Relaxed structures: TiTaIr2Co4

One point defect at a time was put into TiTaIr2Co4: Co-on-Ti antisite; Ir-on-Ti antisite; Ta-on-Ir antisite (next to 6 Co, 2 Ir, 2 Ta and 2 Ti). The perfect cell has 32 atoms. Its lattice was held, and the atoms relaxed.

A neutral Co-on-Ti antisite in TiTaIr2Co4 (Pmm2), 32-atom cell, spin-polarized, relaxed in PBEsol:
{"group": "Fmm2", "cell": {"a": 7.349, "b": 14.629, "c": 14.736}, "sites": [["Co", "4a", 0, 0, 0.2544], ["Co", "8b", 0.25, 0.25, 0.1236], ["Co", "8b", 0.25, 0.25, 0.3758], ["Co", "8c", 0, 0.1229, 0.3755], ["Co", "8c", 0, 0.1251, 0.8755], ["Co", "8d", 0.2442, 0, 0.3753], ["Co", "8d", 0.2467, 0, 0.1249], ["Co", "16e", 0.2498, 0.1251, 0.4969], ["Ir", "8c", 0, 0.1237, 0.1235], ["Ir", "8c", 0, 0.1249, 0.6238], ["Ir", "16e", 0.2448, 0.1226, 0.2546], ["Ta", "4a", 0, 0, 0.4977], ["Ta", "4a", 0, 0, 0.9933], ["Ta", "8c", 0, 0.2498, 0.9956], ["Ti", "4a", 0, 0, 0.7543], ["Ti", "8c", 0, 0.2481, 0.7537]]}

A neutral Co-on-Ti antisite in TiTaIr2Co4 (Pmm2), 32-atom cell, spin-polarized, relaxed in r2SCAN (doubtful):
{"group": "Fmm2", "cell": {"a": 7.392, "b": 14.648, "c": 14.81}, "sites": [["Co", "4a", 0, 0, 0.7452], ["Co", "8b", 0.25, 0.25, 0.1221], ["Co", "8b", 0.25, 0.25, 0.3773], ["Co", "8c", 0, 0.1216, 0.6252], ["Co", "8c", 0, 0.1234, 0.1234], ["Co", "8d", 0.2411, 0, 0.6248], ["Co", "8d", 0.2452, 0, 0.8748], ["Co", "16e", 0.2488, 0.1236, 0.5059], ["Ir", "8c", 0, 0.1233, 0.8767], ["Ir", "8c", 0, 0.1248, 0.3772], ["Ir", "16e", 0.247, 0.1238, 0.7444], ["Ta", "4a", 0, 0, 0.0049], ["Ta", "4a", 0, 0, 0.5004], ["Ta", "8c", 0, 0.2489, 0.003], ["Ti", "4a", 0, 0, 0.2465], ["Ti", "8c", 0, 0.2475, 0.2463]]}

A neutral Ir-on-Ti antisite in TiTaIr2Co4 (Pmm2), 32-atom cell, relaxed in PBEsol:
{"group": "Fmm2", "cell": {"a": 7.349, "b": 14.629, "c": 14.736}, "sites": [["Co", "8b", 0.25, 0.25, 0.1233], ["Co", "8b", 0.25, 0.25, 0.3758], ["Co", "8c", 0, 0.1227, 0.3756], ["Co", "8c", 0, 0.1254, 0.8755], ["Co", "8d", 0.2449, 0, 0.3754], ["Co", "8d", 0.2464, 0, 0.1261], ["Co", "16e", 0.2495, 0.125, 0.997], ["Ir", "4a", 0, 0, 0.2545], ["Ir", "8c", 0, 0.1245, 0.1228], ["Ir", "8c", 0, 0.1252, 0.6236], ["Ir", "16e", 0.2492, 0.1245, 0.2541], ["Ta", "4a", 0, 0, 0.4985], ["Ta", "4a", 0, 0, 0.9935], ["Ta", "8c", 0, 0.2495, 0.4951], ["Ti", "4a", 0, 0, 0.7546], ["Ti", "8c", 0, 0.2494, 0.2539]]}

A neutral Ir-on-Ti antisite in TiTaIr2Co4 (Pmm2), 32-atom cell, relaxed in r2SCAN:
{"group": "Fmm2", "cell": {"a": 7.392, "b": 14.648, "c": 14.81}, "sites": [["Co", "8b", 0.25, 0.25, 0.1236], ["Co", "8b", 0.25, 0.25, 0.3773], ["Co", "8c", 0, 0.1228, 0.6242], ["Co", "8c", 0, 0.1254, 0.1242], ["Co", "8d", 0.2446, 0, 0.6242], ["Co", "8d", 0.2463, 0, 0.8744], ["Co", "16e", 0.2495, 0.125, 0.003], ["Ir", "4a", 0, 0, 0.7453], ["Ir", "8c", 0, 0.1243, 0.8773], ["Ir", "8c", 0, 0.1252, 0.3767], ["Ir", "16e", 0.2491, 0.1244, 0.746], ["Ta", "4a", 0, 0, 0.0065], ["Ta", "4a", 0, 0, 0.5013], ["Ta", "8c", 0, 0.2496, 0.5047], ["Ti", "4a", 0, 0, 0.2456], ["Ti", "8c", 0, 0.2497, 0.7461]]}

A neutral Ta-on-Ir antisite (next to 6 Co, 2 Ir, 2 Ta and 2 Ti) in TiTaIr2Co4 (Pmm2), 32-atom cell, relaxed in PBEsol:
{"group": "Fmm2", "cell": {"a": 7.349, "b": 14.629, "c": 14.736}, "sites": [["Co", "4a", 0, 0, 0.2518], ["Co", "4a", 0, 0, 0.753], ["Co", "8b", 0.25, 0.25, 0.3719], ["Co", "8c", 0, 0.2495, 0.2514], ["Co", "8d", 0.245, 0, 0.8708], ["Co", "16e", 0.2452, 0.1254, 0.997], ["Co", "16e", 0.2489, 0.1256, 0.2518], ["Ir", "4a", 0, 0, 0.4981], ["Ir", "8b", 0.25, 0.25, 0.1284], ["Ir", "8c", 0, 0.2481, 0.9976], ["Ir", "8d", 0.2457, 0, 0.1306], ["Ta", "4a", 0, 0, 0.9992], ["Ta", "8c", 0, 0.1246, 0.372], ["Ta", "8c", 0, 0.1306, 0.8643], ["Ti", "8c", 0, 0.1246, 0.6274], ["Ti", "8c", 0, 0.1302, 0.1367]]}

A neutral Ta-on-Ir antisite (next to 6 Co, 2 Ir, 2 Ta and 2 Ti) in TiTaIr2Co4 (Pmm2), 32-atom cell, relaxed in r2SCAN:
{"group": "Fmm2", "cell": {"a": 7.392, "b": 14.648, "c": 14.81}, "sites": [["Co", "4a", 0, 0, 0.4978], ["Co", "4a", 0, 0, 0.9968], ["Co", "8b", 0.25, 0.25, 0.3783], ["Co", "8c", 0, 0.2495, 0.4983], ["Co", "8d", 0.2445, 0, 0.8791], ["Co", "16e", 0.2447, 0.1255, 0.7536], ["Co", "16e", 0.2489, 0.1256, 0.4977], ["Ir", "4a", 0, 0, 0.2524], ["Ir", "8b", 0.25, 0.25, 0.1216], ["Ir", "8c", 0, 0.2478, 0.7527], ["Ir", "8d", 0.245, 0, 0.6195], ["Ta", "4a", 0, 0, 0.7505], ["Ta", "8c", 0, 0.1248, 0.3779], ["Ta", "8c", 0, 0.1308, 0.8859], ["Ti", "8c", 0, 0.1245, 0.1226], ["Ti", "8c", 0, 0.1307, 0.6127]]}
